Computed properties of TaNb4Se4 (I4/m)

TaNb4Se4 was derived from Nb5Se4 (I4/m) by replacing 20% of the Nb by Ta in an ordered pattern.

The geometry is from r2SCAN (VASP, 450 eV cutoff) under symmetry constraints. Values from PBEsol (GPAW) and the machine-learned potential PET-MAD-S 1.6 follow a separate relaxation.

Computing times, on virtual CPUs of a shared Intel Xeon server
Method | k-points | One run
r2SCAN (VASP) | 10×10×10 | not given
r2SCAN (GPAW) | 10×10×10 | 10 min on 8 CPUs
PBEsol (GPAW) | 10×10×10 | 3.1 min on 8 CPUs
SCAN+rVV10 (VASP) | 10×10×10 | not given
PET-MAD-S 1.6 | n/a | under 1 s on 1 CPU
PBEsol+DMFT (w2dynamics) | 10×10×10 | not given
One run is the wall time to compute the 9-atom cell from scratch, at fixed geometry with those k-points, plus any analysis of its bands, orbitals and charges, which differs between methods. DMFT's k-points and times are for primitive cells, which can have fewer atoms, and one run covers its bands and all the iterations of its loop.

The density of states is a broadened average over interpolated bands, and can be 20% or more from the value at the Fermi level itself.

Property | Method and value
Formation energy (eV/atom) | r2SCAN gives −0.769, PBEsol gives −0.752, PET-MAD-S 1.6 gives −0.768
Volume per atom (Å³) | r2SCAN gives 18.91, PBEsol gives 18.31, PET-MAD-S 1.6 gives 18.93
Bulk modulus (GPa) | PET-MAD-S 1.6 gives 107
Density of states within 0.4 eV of E_F (states/eV per atom) | r2SCAN gives 0.50, PBEsol gives 0.53

It has no band gap in r2SCAN, and the states at the Fermi level are mainly Nb d. Dynamical mean-field theory (PBEsol+DMFT in w2dynamics; U = 3 eV and J = 0.48 eV on Nb d; a static U of 3 eV on Se p) describes the paramagnet at 600 K. Such results depend on U and J, and some true Mott insulators stay metals. The paramagnet is a Fermi liquid. It has a mass enhancement of 1.1 and no large unscreened d moment.

At 0 K, PET-MAD-S 1.6 finds no imaginary vibration in a supercell of 36 atoms. Its r2SCAN energy of mixing from Nb5Se4 and Ta5Se4 in the I4/m structure is −21 meV/atom.

{"space_group": "I4/m (No. 87)", "abc_angstrom": [9.961, 9.961, 3.43], "angles": [90, 90, 90], "sites": [["Se", "8h", 0.0598, 0.2813, 0], ["Ta", "2a", 0, 0, 0], ["Nb", "8h", 0.304, 0.3755, 0]]}